Computed properties of RbSnInBr2Cl4 (C2)

This crystal was built from RbSnInCl6 (P312) by replacing 33.3% of the Cl by Br in an ordered pattern.

How was it computed?
The geometry is from PBEsol (our DFT code, 420 eV cutoff) under symmetry constraints. Values from the hybrid HSE06 (our DFT code) and the machine-learned potential PET-MAD-S 1.6 follow a separate relaxation.

Computing times, on virtual CPUs of a shared AMD EPYC server
Method | k-points | One run
PBEsol (our DFT code) | 4×4×4 | 53 s on 1 CPU
r2SCAN (our DFT code) | 4×4×4 | 44 s on 1 CPU
HISS (our DFT code) | 3×3×3 | 2.2 min on 1 CPU
HSE06 (our DFT code) | 3×3×3 | 2.2 min on 1 CPU
PET-MAD-S 1.6 | n/a | under 1 s on 1 CPU
One run is the wall time to compute the 9-atom cell from scratch, at fixed geometry with those k-points, plus any analysis of its bands, orbitals and charges, which differs between methods. Semilocal runs correct the energies, forces and stresses of HISS (our DFT code) and HSE06 (our DFT code) for a coarse k-mesh, and a single run's time leaves them out.

The formation energy's elemental references include the Br2 molecule. The HSE06 k-mesh is coarse, which can put its gap about 0.05 eV off.

Where are the atoms?
The crystal is monoclinic (C2). Its primitive cell in extended XYZ format, in Å:
9
Lattice="7.0342 0.1533 0.1038 -3.3843 6.1685 0.1038 0.1045 0.1811 7.1054" pbc="T T T"
Br -1 2.609 1.878
Br 0.995 6.064 5.435
Cl 2.239 4.264 2.282
Cl -0.746 6.221 2.269
Cl 1.181 2.432 5.031
Cl -2.006 4.038 5.044
Rb -3.162 6.04 0.104
In 0.101 4.277 3.656
Sn 3.612 2.25 3.656

What is known of its stability?
At 0 K, PBEsol finds a vibration that is very soft or unstable.

What does the calculation predict?
Property | Method and value
Band gap (eV) | PBEsol gives 2.32, HSE06 gives 3.46
Formation energy (eV/atom) | PBEsol gives −1.284, HSE06 gives −1.318, PET-MAD-S 1.6 gives −1.447
Volume per atom (Å³) | PBEsol gives 34.64, HSE06 gives 36.27, PET-MAD-S 1.6 gives 34.69
Harmonic-mean electron mass (m_e) | PBEsol gives 1.004, HSE06 gives 0.976

In PBEsol the gap is indirect; the valence edge is mainly Cl p, Br p and Sn s; the conduction edge is mainly In s and Cl p. G0W0@r2SCAN in the program VASP has no result, as it failed a test of convergence. evGW0@r2SCAN in the program VASP has no result, as it failed a test of convergence.